Orthorhombic YS2VO8 from first principles

The starting structure is that of YSe2VO8 (Aem2), with Se replaced by S.

Method
VASP relaxed the atoms and the lattice in PBE+U, with PBE PAW potentials (O, S, V_pv, Y_sv), a 520 eV cutoff, Gaussian smearing of 0.05 eV, U = 3.25 eV on V d and 2×4×4 k-points along the computed cell's own vectors. r2SCAN was run once at that geometry, with no U, from the same starting spins. The spins are collinear and spin–orbit coupling is left out, so no moment has an orbital part. An atom's moment is the part within a sphere round it, so the atoms' moments needn't add up to the cell's.

Computing times, on virtual CPUs of a shared server
Method | k-points | Work | Runs | Total CPU time
PBE+U (VASP) | 2×4×4 | 1 cell of 24 atoms, relaxed | 3 | 2.9 h
r2SCAN (VASP) | 2×4×4 | 1 cell of 24 atoms, fixed geometry | 1 | 76 min
A total includes any relaxation, mostly from another method's geometry, and further runs for band edges, spin states, other properties or references, whose cells and meshes can differ.

A machine-learned potential finds that the relaxed structure, once disturbed, distorts and gains about 8 meV per atom or more. The PBE+U formation energy is against the pure elements, each relaxed by the same method but with no U on V. It includes the fitted corrections of Wang et al. (2021) that the Materials Project uses: −0.687 eV for each O and −1.700 eV for each V. In a test on known compounds, such values lay typically 0.05 eV per atom from measured enthalpies, and over 0.18 in one case of ten. It doesn't show whether the crystal is stable against other compounds.

Structure
The crystal is orthorhombic (Aem2). Its 24-atom cell in extended XYZ format, in Å:
24
Lattice="10.5918 0 0 0 3.6331 4.0942 0 -3.6331 4.0942" pbc="T T T"
O 8.686 0.56 6.681
O 1.905 -0.56 6.681
O 1.905 0.56 2.587
O 8.686 -0.56 2.587
O 0 0 0.433
O 0 0 4.527
O 10.186 1.817 2.574
O 0.406 -1.817 2.574
O 6.665 -1.817 2.255
O 3.927 1.817 2.255
O 6.729 1.817 2.77
O 3.863 -1.817 2.77
O 6.419 0.596 0.741
O 4.172 -0.596 0.741
O 4.172 0.596 4.835
O 6.419 -0.596 4.835
S 8.186 1.817 5.906
S 2.405 -1.817 5.906
S 7.234 -1.817 5.351
S 3.358 1.817 5.351
V 0 0 6.988
V 0 0 2.894
Y 5.296 0 6.924
Y 5.296 0 2.829

Spin moments in μB, in the same order of atoms:
PBE+U: 0.00 0.00 0.00 0.00 0.00 0.00 0.00 0.00 0.00 0.00 0.00 0.00 0.00 0.00 0.00 0.00 0.00 0.00 0.00 0.00 0.00 0.00 0.00 0.00
r2SCAN: 0.00 0.00 0.00 0.00 0.00 0.00 0.00 0.00 0.00 0.00 0.00 0.00 0.00 0.00 0.00 0.00 0.00 0.00 0.00 0.00 0.00 0.00 0.00 0.00

Results
Net spin moment of the 24-atom cell: PBE+U gives 0.00 μB, r2SCAN gives 0.01 μB
Formation energy: PBE+U gives −2.312 eV/atom
Volume: PBE+U gives 13.13 Å³ per atom

In PBE+U the state given has no atom with a moment of 0.1 μB or more, and a gap at the computed k-points. Its spins started with sizes of 3 μB on V. The crystal was first relaxed from a start with parallel spins, and one other pattern of signs was then tried at that geometry. That ended with much the same moments as the first. An order that wasn't tried may lie lower. The relaxation kept the symmetry of the atoms and their starting spins. Any distortions of under 0.02 Å were then averaged out.